Relaxed structures: Sn4As3

A uniaxial stress strained Sn4As3 along [1-100]. Positive strain is tensile. The atoms and the rest of the lattice relaxed, so that the only stress is the imposed one.

Sn4As3 (R-3m), relaxed in optB88-vdW (CP2K):
{"group": "R-3m", "cell": {"a": 4.207, "c": 37.942}, "sites": [["As", "3b", 0, 0, 0.5], ["As", "6c", 0, 0, 0.0699], ["Sn", "6c", 0, 0, 0.21], ["Sn", "6c", 0, 0, 0.3662]]}

Sn4As3 (R-3m), +1.2% uniaxial strain along [1-100], relaxed in PBEsol (VASP):
{"group": "C2/m", "cell": {"a": 7.161, "b": 4.068, "c": 12.129, "beta": 101.07}, "sites": [["As", "2d", 0, 0.5, 0.5], ["As", "4i", 0.0711, 0, 0.2119], ["Sn", "4i", 0.1366, 0.5, 0.9083], ["Sn", "4i", 0.212, 0, 0.6344]]}

Sn4As3 (R-3m), +1.2% uniaxial strain along [1-100], relaxed in optB88-vdW (CP2K):
{"group": "C2/m", "cell": {"a": 7.374, "b": 4.193, "c": 12.833, "beta": 100.83}, "sites": [["As", "2d", 0, 0.5, 0.5], ["As", "4i", 0.0703, 0, 0.2095], ["Sn", "4i", 0.1341, 0.5, 0.9015], ["Sn", "4i", 0.2106, 0, 0.63]]}

Sn4As3 (R-3m), +2.4% uniaxial strain along [1-100], relaxed in PBEsol (VASP):
{"group": "C2/m", "cell": {"a": 7.246, "b": 4.051, "c": 12.083, "beta": 100.94}, "sites": [["As", "2d", 0, 0.5, 0.5], ["As", "4i", 0.0718, 0, 0.212], ["Sn", "4i", 0.1365, 0.5, 0.9081], ["Sn", "4i", 0.2122, 0, 0.6343]]}

Sn4As3 (R-3m), +2.4% uniaxial strain along [1-100], relaxed in optB88-vdW (CP2K):
{"group": "C2/m", "cell": {"a": 7.461, "b": 4.179, "c": 12.8, "beta": 100.97}, "sites": [["As", "2d", 0, 0.5, 0.5], ["As", "4i", 0.0704, 0, 0.2095], ["Sn", "4i", 0.1357, 0.5, 0.9013], ["Sn", "4i", 0.2122, 0, 0.6299]]}

Sn4As3 (R-3m), +3.6% uniaxial strain along [1-100], relaxed in PBEsol (VASP):
{"group": "C2/m", "cell": {"a": 7.331, "b": 4.036, "c": 12.033, "beta": 100.94}, "sites": [["As", "2d", 0, 0.5, 0.5], ["As", "4i", 0.0722, 0, 0.212], ["Sn", "4i", 0.1374, 0.5, 0.9078], ["Sn", "4i", 0.213, 0, 0.6341]]}

Sn4As3 (R-3m), +3.6% uniaxial strain along [1-100], relaxed in optB88-vdW (CP2K):
{"group": "C2/m", "cell": {"a": 7.548, "b": 4.167, "c": 12.767, "beta": 101.24}, "sites": [["As", "2d", 0, 0.5, 0.5], ["As", "4i", 0.0704, 0, 0.2094], ["Sn", "4i", 0.1381, 0.5, 0.9011], ["Sn", "4i", 0.2144, 0, 0.6297]]}

Sn4As3 (R-3m), +3.6% uniaxial strain along [1-100], other dimensions held, relaxed in PBEsol (VASP):
{"group": "C2/m", "cell": {"a": 7.331, "b": 4.085, "c": 12.19, "beta": 101.56}, "sites": [["As", "2d", 0, 0.5, 0.5], ["As", "4i", 0.0712, 0, 0.2114], ["Sn", "4i", 0.1395, 0.5, 0.9065], ["Sn", "4i", 0.2145, 0, 0.6332]]}

Sn4As3 (R-3m), +3.6% uniaxial strain along [1-100], other dimensions held, relaxed in optB88-vdW (CP2K):
{"group": "C2/m", "cell": {"a": 7.548, "b": 4.207, "c": 12.891, "beta": 101.26}, "sites": [["As", "2d", 0, 0.5, 0.5], ["As", "4i", 0.0705, 0, 0.2095], ["Sn", "4i", 0.1369, 0.5, 0.8996], ["Sn", "4i", 0.2139, 0, 0.6288]]}
